Relaxed structures: IrCo2

One point defect at a time was put into IrCo2: Co vacancy; Co-on-Ir antisite; H interstitial. The perfect cell has 27 atoms. Its lattice was held, and the atoms relaxed.

A neutral Co vacancy in IrCo2 (P-3m1), 27-atom cell, spin-polarized, not the ground state, relaxed in PBEsol (VASP):
{"group": "R3m", "cell": {"a": 7.788, "c": 18.405}, "sites": [["Co", "3a", 0, 0, 0.2272], ["Co", "3a", 0, 0, 0.559], ["Co", "9b", 0.1074, 0.5537, 0.9974], ["Co", "9b", 0.1096, 0.5548, 0.3289], ["Co", "9b", 0.1103, 0.2205, 0.9942], ["Co", "18c", 0.0013, 0.3382, 0.8929], ["Ir", "9b", 0.2196, 0.1098, 0.7793], ["Ir", "9b", 0.2217, 0.4435, 0.7775], ["Ir", "9b", 0.2219, 0.4439, 0.1106]]}

A neutral Co-on-Ir antisite in IrCo2 (P-3m1), 27-atom cell, spin-polarized, not the ground state, relaxed in PBEsol (VASP):
{"group": "R-3m", "cell": {"a": 7.788, "c": 18.405}, "sites": [["Co", "3a", 0, 0, 0], ["Co", "18h", 0.1089, 0.2177, 0.1142], ["Co", "18h", 0.1104, 0.5552, 0.1155], ["Co", "18h", 0.1105, 0.5552, 0.4482], ["Ir", "6c", 0, 0, 0.3339], ["Ir", "18f", 0, 0.3302, 0]]}

A neutral H interstitial in IrCo2 (P-3m1), 27-atom cell, spin-polarized, not the ground state, relaxed in PBEsol (VASP):
{"group": "R-3m", "cell": {"a": 7.788, "c": 18.405}, "sites": [["Co", "18h", 0.1057, 0.5528, 0.6142], ["Co", "18h", 0.1104, 0.2209, 0.6154], ["Co", "18h", 0.1106, 0.5553, 0.9486], ["H", "3a", 0, 0, 0], ["Ir", "3b", 0, 0, 0.5], ["Ir", "6c", 0, 0, 0.1676], ["Ir", "18g", 0, 0.3331, 0.5]]}
